Relaxed structures: Cd3Zn2STe4

In Cd3Zn2STe4, every Cd atom was replaced by Mg or Hg. Each began in the structure of Cd3Zn2STe4, and the atoms and the lattice relaxed within its symmetry.

Cd3Zn2STe4 (R3m), unstable to distortion according to a learned potential, relaxed in r2SCAN:
{"group": "R3m", "cell": {"a": 4.407, "c": 54.598}, "sites": [["Cd", "3a", 0, 0, 0.3971], ["Cd", "3a", 0, 0, 0.8026], ["Cd", "3a", 0, 0, 0.9915], ["S", "3a", 0, 0, 0.9451], ["Te", "3a", 0, 0, 0.1567], ["Te", "3a", 0, 0, 0.3457], ["Te", "3a", 0, 0, 0.5535], ["Te", "3a", 0, 0, 0.7512], ["Zn", "3a", 0, 0, 0.2049], ["Zn", "3a", 0, 0, 0.6017]]}

Cd3Zn2STe4 (R3m), unstable to distortion according to a learned potential, relaxed in PBEsol:
{"group": "R3m", "cell": {"a": 4.367, "c": 54.054}, "sites": [["Cd", "3a", 0, 0, 0.397], ["Cd", "3a", 0, 0, 0.8025], ["Cd", "3a", 0, 0, 0.9915], ["S", "3a", 0, 0, 0.945], ["Te", "3a", 0, 0, 0.1566], ["Te", "3a", 0, 0, 0.3457], ["Te", "3a", 0, 0, 0.5535], ["Te", "3a", 0, 0, 0.7512], ["Zn", "3a", 0, 0, 0.205], ["Zn", "3a", 0, 0, 0.602]]}

Cd3Zn2STe4 (R3m), unstable to distortion according to a learned potential, relaxed in r2SCAN+rVV10:
{"group": "R3m", "cell": {"a": 4.378, "c": 54.364}, "sites": [["Cd", "3a", 0, 0, 0.0086], ["Cd", "3a", 0, 0, 0.1974], ["Cd", "3a", 0, 0, 0.603], ["S", "3a", 0, 0, 0.0551], ["Te", "3a", 0, 0, 0.2487], ["Te", "3a", 0, 0, 0.4465], ["Te", "3a", 0, 0, 0.6543], ["Te", "3a", 0, 0, 0.8432], ["Zn", "3a", 0, 0, 0.3982], ["Zn", "3a", 0, 0, 0.795]]}

Cd3Zn2STe4 (R3m), unstable to distortion according to a learned potential, relaxed in HSE06:
{"group": "R3m", "cell": {"a": 4.421, "c": 54.676}, "sites": [["Cd", "3a", 0, 0, 0.0081], ["Cd", "3a", 0, 0, 0.1975], ["Cd", "3a", 0, 0, 0.6028], ["S", "3a", 0, 0, 0.0545], ["Te", "3a", 0, 0, 0.2489], ["Te", "3a", 0, 0, 0.4466], ["Te", "3a", 0, 0, 0.6542], ["Te", "3a", 0, 0, 0.8438], ["Zn", "3a", 0, 0, 0.3982], ["Zn", "3a", 0, 0, 0.7953]]}

Cd3Zn2STe4 (R3m), unstable to distortion according to a learned potential, relaxed in HISS:
{"group": "R3m", "cell": {"a": 4.395, "c": 54.387}, "sites": [["Cd", "3a", 0, 0, 0.0081], ["Cd", "3a", 0, 0, 0.1975], ["Cd", "3a", 0, 0, 0.6028], ["S", "3a", 0, 0, 0.0545], ["Te", "3a", 0, 0, 0.2489], ["Te", "3a", 0, 0, 0.4466], ["Te", "3a", 0, 0, 0.6542], ["Te", "3a", 0, 0, 0.8437], ["Zn", "3a", 0, 0, 0.3983], ["Zn", "3a", 0, 0, 0.7953]]}

Mg3Zn2STe4 (R3m), relaxed in PBEsol:
{"group": "R3m", "cell": {"a": 4.325, "c": 53.78}, "sites": [["Mg", "3a", 0, 0, 0.0086], ["Mg", "3a", 0, 0, 0.1977], ["Mg", "3a", 0, 0, 0.6032], ["S", "3a", 0, 0, 0.0539], ["Te", "3a", 0, 0, 0.2491], ["Te", "3a", 0, 0, 0.4462], ["Te", "3a", 0, 0, 0.6546], ["Te", "3a", 0, 0, 0.8439], ["Zn", "3a", 0, 0, 0.3975], ["Zn", "3a", 0, 0, 0.7953]]}

Mg3Zn2STe4 (R3m), relaxed in HSE06:
{"group": "R3m", "cell": {"a": 4.366, "c": 54.002}, "sites": [["Mg", "3a", 0, 0, 0.397], ["Mg", "3a", 0, 0, 0.802], ["Mg", "3a", 0, 0, 0.9921], ["S", "3a", 0, 0, 0.9469], ["Te", "3a", 0, 0, 0.1552], ["Te", "3a", 0, 0, 0.3456], ["Te", "3a", 0, 0, 0.5537], ["Te", "3a", 0, 0, 0.7505], ["Zn", "3a", 0, 0, 0.2043], ["Zn", "3a", 0, 0, 0.6026]]}

Mg3Zn2STe4 (R3m), relaxed in HISS:
{"group": "R3m", "cell": {"a": 4.346, "c": 53.872}, "sites": [["Mg", "3a", 0, 0, 0.0081], ["Mg", "3a", 0, 0, 0.1979], ["Mg", "3a", 0, 0, 0.603], ["S", "3a", 0, 0, 0.0533], ["Te", "3a", 0, 0, 0.2494], ["Te", "3a", 0, 0, 0.4462], ["Te", "3a", 0, 0, 0.6544], ["Te", "3a", 0, 0, 0.8445], ["Zn", "3a", 0, 0, 0.3976], ["Zn", "3a", 0, 0, 0.7956]]}

Hg3Zn2STe4 (R3m), unstable to distortion according to a learned potential, relaxed in PBEsol:
{"group": "R3m", "cell": {"a": 4.38, "c": 54.19}, "sites": [["Hg", "3a", 0, 0, 0.0087], ["Hg", "3a", 0, 0, 0.1975], ["Hg", "3a", 0, 0, 0.603], ["S", "3a", 0, 0, 0.0553], ["Te", "3a", 0, 0, 0.2486], ["Te", "3a", 0, 0, 0.4466], ["Te", "3a", 0, 0, 0.6541], ["Te", "3a", 0, 0, 0.8433], ["Zn", "3a", 0, 0, 0.398], ["Zn", "3a", 0, 0, 0.7949]]}

Hg3Zn2STe4 (R3m), unstable to distortion according to a learned potential, relaxed in r2SCAN+rVV10:
{"group": "R3m", "cell": {"a": 4.383, "c": 54.456}, "sites": [["Hg", "3a", 0, 0, 0.3969], ["Hg", "3a", 0, 0, 0.8024], ["Hg", "3a", 0, 0, 0.9913], ["S", "3a", 0, 0, 0.9447], ["Te", "3a", 0, 0, 0.1569], ["Te", "3a", 0, 0, 0.3459], ["Te", "3a", 0, 0, 0.5535], ["Te", "3a", 0, 0, 0.7515], ["Zn", "3a", 0, 0, 0.2051], ["Zn", "3a", 0, 0, 0.6018]]}

Hg3Zn2STe4 (R3m), unstable to distortion according to a learned potential, relaxed in HSE06:
{"group": "R3m", "cell": {"a": 4.432, "c": 54.532}, "sites": [["Hg", "3a", 0, 0, 0.0078], ["Hg", "3a", 0, 0, 0.1977], ["Hg", "3a", 0, 0, 0.6027], ["S", "3a", 0, 0, 0.0547], ["Te", "3a", 0, 0, 0.2489], ["Te", "3a", 0, 0, 0.4467], ["Te", "3a", 0, 0, 0.6541], ["Te", "3a", 0, 0, 0.8439], ["Zn", "3a", 0, 0, 0.3982], ["Zn", "3a", 0, 0, 0.7953]]}

Hg3Zn2STe4 (R3m), unstable to distortion according to a learned potential, relaxed in HISS:
{"group": "R3m", "cell": {"a": 4.403, "c": 54.167}, "sites": [["Hg", "3a", 0, 0, 0.3973], ["Hg", "3a", 0, 0, 0.8023], ["Hg", "3a", 0, 0, 0.9922], ["S", "3a", 0, 0, 0.9453], ["Te", "3a", 0, 0, 0.1561], ["Te", "3a", 0, 0, 0.3459], ["Te", "3a", 0, 0, 0.5533], ["Te", "3a", 0, 0, 0.751], ["Zn", "3a", 0, 0, 0.2047], ["Zn", "3a", 0, 0, 0.6018]]}

Mg3Zn2STe4 (R3m), held on the lattice of Cd3Zn2STe4, relaxed in r2SCAN:
{"group": "R3m", "cell": {"a": 4.407, "c": 54.601}, "sites": [["Mg", "3a", 0, 0, 0.0081], ["Mg", "3a", 0, 0, 0.1978], ["Mg", "3a", 0, 0, 0.6029], ["S", "3a", 0, 0, 0.0532], ["Te", "3a", 0, 0, 0.2493], ["Te", "3a", 0, 0, 0.4463], ["Te", "3a", 0, 0, 0.6545], ["Te", "3a", 0, 0, 0.8445], ["Zn", "3a", 0, 0, 0.3978], ["Zn", "3a", 0, 0, 0.7957]]}

Mg3Zn2STe4 (R3m), held on the lattice of Cd3Zn2STe4, relaxed in PBEsol:
{"group": "R3m", "cell": {"a": 4.367, "c": 54.054}, "sites": [["Mg", "3a", 0, 0, 0.0085], ["Mg", "3a", 0, 0, 0.1976], ["Mg", "3a", 0, 0, 0.6031], ["S", "3a", 0, 0, 0.0538], ["Te", "3a", 0, 0, 0.2492], ["Te", "3a", 0, 0, 0.4463], ["Te", "3a", 0, 0, 0.6546], ["Te", "3a", 0, 0, 0.844], ["Zn", "3a", 0, 0, 0.3977], ["Zn", "3a", 0, 0, 0.7953]]}

Mg3Zn2STe4 (R3m), held on the lattice of Cd3Zn2STe4, relaxed in HSE06:
{"group": "R3m", "cell": {"a": 4.421, "c": 54.676}, "sites": [["Mg", "3a", 0, 0, 0.0078], ["Mg", "3a", 0, 0, 0.198], ["Mg", "3a", 0, 0, 0.6029], ["S", "3a", 0, 0, 0.0529], ["Te", "3a", 0, 0, 0.2495], ["Te", "3a", 0, 0, 0.4463], ["Te", "3a", 0, 0, 0.6544], ["Te", "3a", 0, 0, 0.8449], ["Zn", "3a", 0, 0, 0.3976], ["Zn", "3a", 0, 0, 0.7958]]}

Mg3Zn2STe4 (R3m), held on the lattice of Cd3Zn2STe4, relaxed in HISS:
{"group": "R3m", "cell": {"a": 4.395, "c": 54.387}, "sites": [["Mg", "3a", 0, 0, 0.008], ["Mg", "3a", 0, 0, 0.1978], ["Mg", "3a", 0, 0, 0.6029], ["S", "3a", 0, 0, 0.0531], ["Te", "3a", 0, 0, 0.2494], ["Te", "3a", 0, 0, 0.4463], ["Te", "3a", 0, 0, 0.6544], ["Te", "3a", 0, 0, 0.8445], ["Zn", "3a", 0, 0, 0.3978], ["Zn", "3a", 0, 0, 0.7957]]}
